MnFeZrSn2 (I-4m2)

This crystal was built from MnFeZrSi2 (I-4m2) by replacing Si by Sn.

How was it computed?
VASP relaxed the cell in PBEsol, with PBE PAW potentials (Mn_pv, Fe, Zr_sv, Sn_d), a 500 eV cutoff, Gaussian smearing of 0.1 eV. A copy was also relaxed with the machine-learned potential SevenNet-l3i5 and SCAN (VASP).

Computing times, on virtual CPUs of a shared Intel Xeon server
Method | k-points | One run
PBEsol (VASP) | 11×11×11 | not given
SCAN (VASP) | 11×11×11 | not given
SevenNet-l3i5 | n/a | under 1 s on 1 CPU
PBEsol+DMFT (w2dynamics) | 10×10×10 | 7.1 min on 8 CPUs
One run is the wall time to compute the 5-atom cell from scratch, at fixed geometry with those k-points, plus any analysis of its bands, orbitals and charges, which differs between methods. DMFT's k-points and times are for primitive cells, which can have fewer atoms, and one run covers its bands and all the iterations of its loop.

The formation energy's elemental references include antiferromagnetic fcc Mn. The anisotropy is the energy with the spins across an axis, as a mean over such directions, less that with them along it. Here that axis is the crystal's main axis of symmetry. It is the spin-orbit part alone, with no dipolar or shape energy, for a perfectly ordered crystal at 0 K, from the magnetic force theorem on a finer k-mesh than the one listed (in the first method, 17×17×17). In tests on 17 metals, PBEsol gave the measured sign for 16, but came within a factor of two for only 10. The spins were started parallel, and another order may lie lower.

Where are the atoms?
The crystal is tetragonal (I-4m2). Its primitive cell in fractional coordinates:
a, b, c = 3.868, 3.868, 6.726 Å; α, β, γ = 106.71°, 73.29°, 90°
Sn 0.3884 0.6116 0.2232
Sn 0.6116 0.3884 0.7768
Mn 0.25 0.25 0.5
Fe 0.75 0.75 0.5
Zr 0 0 0

What does the calculation predict?
Property | PBEsol | SevenNet-l3i5 | SCAN
Formation energy (eV/atom) | −0.003 | 0.024 | −0.106
Spin moment per atom (μB) | 1.06 | n/a | 1.20
Volume per atom (Å³) | 18.39 | 18.77 | 19.10
Magnetocrystalline anisotropy (positive for an easy axis), in meV/atom | −0.113 | n/a | n/a

It has no band gap in PBEsol, and the states at the Fermi level are mainly Fe d, Mn d and Zr d. Dynamical mean-field theory (PBEsol+DMFT in w2dynamics; U = 6.6 eV and J = 0.82 eV on Fe d; U = 6 eV and J = 0.76 eV on Mn d) describes the paramagnet at 600 K. Such results depend on U and J. The paramagnet is a bad metal, in which d electrons of Mn scatter too strongly to form quasiparticles, so it has no mass enhancement. It has unscreened d moments of up to 3.3 μB.

What is known of its stability?
At 0 K, SevenNet-l3i5 finds it unstable against strain.